Crystal record: SrAl2ZrO6 (P4/mmm)

The starting structure is that of LaAlO3 (Pm-3m), with La replaced by equal parts of Sr and Zr in one ordered arrangement.

Structure relaxed by PBEsol in the program VASP. Also run on that structure: the hybrid HSE06@PBE (GPAW) and LAK (VASP). Relaxed separately: the machine-learned potential SevenNet-l3i5.

Computing times, on virtual CPUs of a shared server
Method | k-points | One run
PBEsol (VASP) | 8×8×4 | not given
LAK (VASP) | 8×8×4 | not given
HSE06@PBE (GPAW) | 5×5×2 | 4.1 min on 2 CPUs
SevenNet-l3i5 | n/a | 2.8 s on 1 CPU
One run is the wall time to compute the 10-atom cell from scratch, at fixed geometry with those k-points, plus any analysis of its bands, orbitals and charges, which differs between methods.

A machine-learned potential finds that this structure, once disturbed, distorts and gains at least 128 meV per atom.

{"space_group": "P4/mmm (No. 123)", "abc_angstrom": [3.679, 3.679, 7.378], "angles": [90, 90, 90], "sites": [["O", "4i", 0, 0.5, 0.218], ["O", "1a", 0, 0, 0], ["O", "1b", 0, 0, 0.5], ["Al", "2g", 0, 0, 0.2468], ["Sr", "1d", 0.5, 0.5, 0.5], ["Zr", "1c", 0.5, 0.5, 0]]}

Al has 6 O at 1.82 to 1.87 Å.

Property | Method and value
Band gap (eV) | PBEsol gives 1.72, HSE06@PBE gives 3.65, LAK gives 2.21
Formation energy (eV/atom) | PBEsol gives −3.070, SevenNet-l3i5 gives −2.900
Volume per atom (Å³) | PBEsol gives 9.99, SevenNet-l3i5 gives 10.32
Bulk modulus (GPa) | SevenNet-l3i5 gives 188
Harmonic-mean electron mass (m_e) | PBEsol gives 0.587
Harmonic-mean hole mass (m_e) | PBEsol gives 0.77

In PBEsol the gap is indirect; the valence edge is mainly O p; the conduction edge is mainly Zr d.

At 0 K, SevenNet-l3i5 finds it unstable, with imaginary vibration at the zone centre (down to 225i cm⁻¹).